Relaxed structures: MgMn2Te4

One point defect at a time was put into MgMn2Te4: Mg vacancy; Mn-on-Mg antisite; Mn vacancy. The perfect cell has 28 atoms. Its lattice was held, and the atoms relaxed.

MgMn2Te4 (I41/amd), spin-polarized, relaxed in r2SCAN:
{"group": "I4_1/amd", "origin": 2, "cell": {"a": 8.32, "c": 11.766}, "sites": [["Mg", "4a", 0, 0.25, 0.875], ["Mn", "8d", 0, 0, 0.5], ["Te", "16h", 0, 0.0216, 0.2609]]}

MgMn2Te4 (I41/amd), spin-polarized, relaxed in PBEsol:
{"group": "I4_1/amd", "origin": 2, "cell": {"a": 8.163, "c": 11.544}, "sites": [["Mg", "4a", 0, 0.25, 0.875], ["Mn", "8d", 0, 0, 0.5], ["Te", "16h", 0, 0.0248, 0.2626]]}

A neutral Mg vacancy in MgMn2Te4 (I41/amd), 28-atom cell, spin-polarized, relaxed in r2SCAN:
{"group": "P-4m2", "cell": {"a": 8.32, "c": 11.766}, "sites": [["Mg", "1a", 0, 0, 0], ["Mg", "2g", 0, 0.5, 0.7483], ["Mn", "4j", 0, 0.2572, 0.3745], ["Mn", "4k", 0.2499, 0.5, 0.1299], ["Te", "4j", 0, 0.2249, 0.6137], ["Te", "4j", 0, 0.2724, 0.1373], ["Te", "4k", 0.2285, 0.5, 0.3686], ["Te", "4k", 0.2713, 0.5, 0.8865]]}

A neutral Mg vacancy in MgMn2Te4 (I41/amd), 28-atom cell, spin-polarized, relaxed in PBEsol:
{"group": "P-4m2", "cell": {"a": 8.163, "c": 11.544}, "sites": [["Mg", "1a", 0, 0, 0], ["Mg", "2g", 0, 0.5, 0.7477], ["Mn", "4j", 0, 0.2614, 0.3761], ["Mn", "4k", 0.2512, 0.5, 0.1331], ["Te", "4j", 0, 0.2199, 0.6125], ["Te", "4j", 0, 0.2766, 0.1406], ["Te", "4k", 0.2318, 0.5, 0.3708], ["Te", "4k", 0.2736, 0.5, 0.8897]]}

A neutral Mn-on-Mg antisite in MgMn2Te4 (I41/amd), 28-atom cell, spin-polarized, relaxed in r2SCAN:
{"group": "P-4m2", "cell": {"a": 8.32, "c": 11.766}, "sites": [["Mg", "1a", 0, 0, 0], ["Mg", "2g", 0, 0.5, 0.75], ["Mn", "1c", 0.5, 0.5, 0.5], ["Mn", "4j", 0, 0.2496, 0.3765], ["Mn", "4k", 0.251, 0.5, 0.1257], ["Te", "4j", 0, 0.2282, 0.6147], ["Te", "4j", 0, 0.2722, 0.1381], ["Te", "4k", 0.2336, 0.5, 0.3685], ["Te", "4k", 0.2707, 0.5, 0.8862]]}

A neutral Mn-on-Mg antisite in MgMn2Te4 (I41/amd), 28-atom cell, spin-polarized, relaxed in PBEsol:
{"group": "P-4m2", "cell": {"a": 8.163, "c": 11.544}, "sites": [["Mg", "1a", 0, 0, 0], ["Mg", "2g", 0, 0.5, 0.7499], ["Mn", "1c", 0.5, 0.5, 0.5], ["Mn", "4j", 0, 0.2507, 0.3771], ["Mn", "4k", 0.2513, 0.5, 0.1268], ["Te", "4j", 0, 0.2244, 0.6136], ["Te", "4j", 0, 0.2757, 0.1408], ["Te", "4k", 0.2334, 0.5, 0.3691], ["Te", "4k", 0.2733, 0.5, 0.8885]]}

A neutral Mn vacancy in MgMn2Te4 (I41/amd), 28-atom cell, spin-polarized, relaxed in r2SCAN:
{"group": "P2/m", "cell": {"a": 8.32, "b": 8.32, "c": 11.766, "beta": 90.0}, "sites": [["Mg", "2m", 0.2459, 0, 0.6225], ["Mg", "2n", 0.2666, 0.5, 0.8839], ["Mn", "1d", 0.5, 0, 0], ["Mn", "1f", 0, 0.5, 0.5], ["Mn", "1h", 0.5, 0.5, 0.5], ["Mn", "4o", 0.2434, 0.2485, 0.2462], ["Te", "2m", 0.0222, 0, 0.2409], ["Te", "2m", 0.4778, 0, 0.2378], ["Te", "2n", 0.0123, 0.5, 0.2551], ["Te", "2n", 0.4694, 0.5, 0.2618], ["Te", "4o", 0.2511, 0.2728, 0.4857], ["Te", "4o", 0.2539, 0.2235, 0.0125]]}

A neutral Mn vacancy in MgMn2Te4 (I41/amd), 28-atom cell, spin-polarized, relaxed in PBEsol:
{"group": "P2/m", "cell": {"a": 8.163, "b": 8.163, "c": 11.544, "beta": 90.0}, "sites": [["Mg", "2m", 0.2473, 0, 0.6207], ["Mg", "2n", 0.2668, 0.5, 0.8882], ["Mn", "1d", 0.5, 0, 0], ["Mn", "1f", 0, 0.5, 0.5], ["Mn", "1h", 0.5, 0.5, 0.5], ["Mn", "4o", 0.2454, 0.2488, 0.2447], ["Te", "2m", 0.0311, 0, 0.2475], ["Te", "2m", 0.4746, 0, 0.2354], ["Te", "2n", 0.0171, 0.5, 0.2561], ["Te", "2n", 0.4679, 0.5, 0.2631], ["Te", "4o", 0.2493, 0.2165, 0.0148], ["Te", "4o", 0.2534, 0.2772, 0.4825]]}
